Hf3Zr3RuSb2 (P-62m)

This crystal was modelled from Hf3Zr3RhSb2 (P-62m) by replacing Rh by Ru.

The geometry is from r2SCAN (VASP, 450 eV cutoff) under symmetry constraints. Single-point runs followed with the hybrid HSE06 (VASP). Values from PBEsol (VASP) and the machine-learned potential PET-MAD-S 1.6 follow a separate relaxation.

Computing times, on virtual CPUs of a shared Intel Xeon server
Method | k-points | One run
r2SCAN (VASP) | 5×5×9 | not given
r2SCAN (GPAW) | 5×5×9 | 20 min on 8 CPUs
PBEsol (VASP) | 5×5×9 | not given
TPSS (VASP) | 5×5×9 | not given
MS0 (VASP) | 5×5×9 | not given
HSE06 (VASP) | 6×6×8 | not given
PET-MAD-S 1.6 | n/a | under 1 s on 1 CPU
PBEsol+DMFT (w2dynamics) | 10×6×6 | not given
One run is the wall time to compute the 9-atom cell from scratch, at fixed geometry with those k-points, plus any analysis of its bands, orbitals and charges, which differs between methods. HSE06 (VASP) takes its exact exchange from every second k-point along each axis. DMFT's k-points and times are for primitive cells, which can have fewer atoms, and one run covers its bands and all the iterations of its loop.

HSE06 tends to make a metal's bands too wide and its moments too large, so a GGA is often nearer to measurement. The density of states is a broadened average over interpolated bands, and can be 20% or more from the value at the Fermi level itself.

The crystal is hexagonal (P-62m). Its primitive cell in POSCAR format:
Hf3Zr3RuSb2
1.0
7.8255 0 0
-3.9128 6.7771 0
0 0 3.6211
Zr Ru Sb Hf
3 1 2 3
Direct
0 0.4041 0.5
0.4041 0 0.5
0.5959 0.5959 0.5
0 0 0.5
0.6667 0.3333 0
0.3333 0.6667 0
0 0.7545 0
0.7545 0 0
0.2455 0.2455 0

At 0 K, PET-MAD-S 1.6 finds no imaginary vibration in a supercell of 18 atoms.

Formation energy (eV/atom): r2SCAN gives −0.648, PBEsol gives −0.614, PET-MAD-S 1.6 gives −0.669
Volume per atom (Å³): r2SCAN gives 21.34, PBEsol gives 20.76, PET-MAD-S 1.6 gives 21.41
Bulk modulus (GPa): PET-MAD-S 1.6 gives 112
Density of states at E_F (states/eV per atom): r2SCAN gives 0.87, HSE06 gives 0.56, PBEsol gives 0.92

It has no band gap in r2SCAN, and the states at the Fermi level are mainly Hf d and Zr d. It has none in HSE06 either. Dynamical mean-field theory (PBEsol+DMFT in w2dynamics; U = 4.7 eV and J = 0.62 eV on Ru d; a static U of 2 eV on Sb p) describes the paramagnet at 600 K. Such results depend on U and J, and some true Mott insulators stay metals. The paramagnet is a Fermi liquid. It has a mass enhancement of 1.0 and no large unscreened d moment.